Monoclinic Sr4Pb4SiGe3 from first principles

This crystal was built from SrMgSi (Pnma) by replacing Mg by Pb, then replacing 75% of the Si by Ge in an ordered pattern.

The geometry is from r2SCAN (VASP, 500 eV cutoff) under symmetry constraints. Single-point runs followed with the hybrid HSE06 (VASP). Values from PBEsol (VASP) follow a separate relaxation.

Computing times, on virtual CPUs of a shared Intel Xeon server
Method | k-points | One run
r2SCAN (VASP) | 4×7×3 | 3.6 min on 8 CPUs
PBEsol (VASP) | 4×7×3 | 2.8 min on 6 CPUs
HSE06 (VASP) | 4×8×4 | 82 min on 16 CPUs
One run is the wall time to compute the 12-atom cell from scratch, at fixed geometry with those k-points, plus any analysis of its bands, orbitals and charges, which differs between methods. HSE06 (VASP) takes its exact exchange from every second k-point along each axis.

HSE06 tends to make a metal's bands too wide and its moments too large, so a GGA is often nearer to measurement. The density of states is a broadened average over interpolated bands, and can be 20% or more from the value at the Fermi level itself. The k-mesh alone can make changes of about 3% in the density of states, so its trend here is hardly resolved.

Property | Method and value
Formation energy (eV/atom) | r2SCAN gives −0.390, PBEsol gives −0.362
Volume per atom (Å³) | r2SCAN gives 29.43, PBEsol gives 28.35
Density of states within 0.4 eV of E_F (states/eV per atom) | r2SCAN gives 0.50, HSE06 gives 0.39, PBEsol gives 0.54

It has no band gap in r2SCAN. It has none in HSE06 either.

At 0 K, the machine-learned potential MACE-MPA-0 finds no imaginary vibration in a supercell of 48 atoms.

The crystal is monoclinic (Pm). Its primitive cell in fractional coordinates:
a, b, c = 7.71, 4.621, 9.912 Å; α, β, γ = 90°, 90.17°, 90°
Pb 0.6622 0.25 0.0675
Pb 0.3362 0.75 0.93
Pb 0.8402 0.75 0.569
Pb 0.1646 0.25 0.4366
Ge 0.7791 0.25 0.3869
Ge 0.7215 0.75 0.8852
Ge 0.2784 0.25 0.1135
Si 0.2189 0.75 0.6101
Sr 0.5136 0.25 0.684
Sr 0.4845 0.75 0.3174
Sr 0.9852 0.75 0.1849
Sr 0.0156 0.25 0.8149